Relaxed structures: Ti2CrIr

The amount of V in Ti2CrIr was varied, by putting it in place of one Cr atom in cells of 32 and 16 atoms. In each cell the atoms and the lattice relaxed.

Ti2CrIr (Fm-3m), spin-polarized, relaxed in r2SCAN:
{"group": "Fm-3m", "cell": {"a": 6.134}, "sites": [["Cr", "4a", 0, 0, 0], ["Ir", "4b", 0, 0, 0.5], ["Ti", "8c", 0.25, 0.25, 0.25]]}

Ti2CrIr (Fm-3m), spin-polarized, relaxed in r2SCAN+rVV10:
{"group": "Fm-3m", "cell": {"a": 6.117}, "sites": [["Cr", "4a", 0, 0, 0], ["Ir", "4b", 0, 0, 0.5], ["Ti", "8c", 0.25, 0.25, 0.25]]}

V substituting for Cr in Ti2CrIr (Fm-3m), 12.5% V, spin-polarized, relaxed in r2SCAN:
{"group": "Fm-3m", "cell": {"a": 12.284}, "sites": [["Cr", "4b", 0, 0, 0.5], ["Cr", "24d", 0, 0.25, 0.25], ["Ir", "8c", 0.25, 0.25, 0.25], ["Ir", "24e", 0, 0, 0.2489], ["Ti", "32f", 0.1239, 0.1239, 0.3761], ["Ti", "32f", 0.1267, 0.1267, 0.1267], ["V", "4a", 0, 0, 0]]}

V substituting for Cr in Ti2CrIr (Fm-3m), 12.5% V, spin-polarized, relaxed in PBEsol:
{"group": "Fm-3m", "cell": {"a": 12.144}, "sites": [["Cr", "4b", 0, 0, 0.5], ["Cr", "24d", 0, 0.25, 0.25], ["Ir", "8c", 0.25, 0.25, 0.25], ["Ir", "24e", 0, 0, 0.2491], ["Ti", "32f", 0.1244, 0.1244, 0.3756], ["Ti", "32f", 0.1266, 0.1266, 0.1266], ["V", "4a", 0, 0, 0]]}

V substituting for Cr in Ti2CrIr (Fm-3m), 12.5% V, spin-polarized, relaxed in r2SCAN+rVV10:
{"group": "Fm-3m", "cell": {"a": 12.25}, "sites": [["Cr", "4b", 0, 0, 0.5], ["Cr", "24d", 0, 0.25, 0.25], ["Ir", "8c", 0.25, 0.25, 0.25], ["Ir", "24e", 0, 0, 0.2489], ["Ti", "32f", 0.1239, 0.1239, 0.3761], ["Ti", "32f", 0.1267, 0.1267, 0.1267], ["V", "4a", 0, 0, 0]]}

V substituting for Cr in Ti2CrIr (Fm-3m), 25% V, spin-polarized, relaxed in r2SCAN:
{"group": "Pm-3m", "cell": {"a": 6.155}, "sites": [["Cr", "3c", 0, 0.5, 0.5], ["Ir", "1b", 0.5, 0.5, 0.5], ["Ir", "3d", 0, 0, 0.5], ["Ti", "8g", 0.2519, 0.2519, 0.2519], ["V", "1a", 0, 0, 0]]}

V substituting for Cr in Ti2CrIr (Fm-3m), 25% V, spin-polarized, relaxed in PBEsol:
{"group": "Pm-3m", "cell": {"a": 6.075}, "sites": [["Cr", "3c", 0, 0.5, 0.5], ["Ir", "1b", 0.5, 0.5, 0.5], ["Ir", "3d", 0, 0, 0.5], ["Ti", "8g", 0.2519, 0.2519, 0.2519], ["V", "1a", 0, 0, 0]]}

V substituting for Cr in Ti2CrIr (Fm-3m), 25% V, spin-polarized, relaxed in r2SCAN+rVV10:
{"group": "Pm-3m", "cell": {"a": 6.138}, "sites": [["Cr", "3c", 0, 0.5, 0.5], ["Ir", "1b", 0.5, 0.5, 0.5], ["Ir", "3d", 0, 0, 0.5], ["Ti", "8g", 0.2519, 0.2519, 0.2519], ["V", "1a", 0, 0, 0]]}
